Relaxed structures: MnAlGe

Biaxial strain was applied to MnAlGe in the (001) plane. Positive strain is tensile. The atoms and the rest of the lattice relaxed, so that the only stress is the imposed one.

MnAlGe (P4/nmm), spin-polarized, relaxed in PBEsol:
{"group": "P4/nmm", "origin": 2, "cell": {"a": 3.848, "c": 5.827}, "sites": [["Al", "2c", 0.25, 0.25, 0.7062], ["Ge", "2c", 0.25, 0.25, 0.2739], ["Mn", "2a", 0.25, 0.75, 0]]}

MnAlGe (P4/nmm), -0.75% biaxial strain in the (001) plane, spin-polarized, relaxed in PBEsol:
{"group": "P4/nmm", "origin": 2, "cell": {"a": 3.819, "c": 5.853}, "sites": [["Al", "2c", 0.25, 0.25, 0.705], ["Ge", "2c", 0.25, 0.25, 0.2746], ["Mn", "2a", 0.25, 0.75, 0]]}

MnAlGe (P4/nmm), -1.5% biaxial strain in the (001) plane, spin-polarized, relaxed in PBEsol:
{"group": "P4/nmm", "origin": 2, "cell": {"a": 3.79, "c": 5.881}, "sites": [["Al", "2c", 0.25, 0.25, 0.7037], ["Ge", "2c", 0.25, 0.25, 0.2754], ["Mn", "2a", 0.25, 0.75, 0]]}

MnAlGe (P4/nmm), -2.25% biaxial strain in the (001) plane, spin-polarized, relaxed in PBEsol:
{"group": "P4/nmm", "origin": 2, "cell": {"a": 3.761, "c": 5.912}, "sites": [["Al", "2c", 0.25, 0.25, 0.7022], ["Ge", "2c", 0.25, 0.25, 0.2762], ["Mn", "2a", 0.25, 0.75, 0]]}

MnAlGe (P4/nmm), -2.25% biaxial strain in the (001) plane, other dimensions held, spin-polarized, relaxed in PBEsol:
{"group": "P4/nmm", "origin": 2, "cell": {"a": 3.761, "c": 5.827}, "sites": [["Al", "2c", 0.25, 0.25, 0.7035], ["Ge", "2c", 0.25, 0.25, 0.2759], ["Mn", "2a", 0.25, 0.75, 0]]}
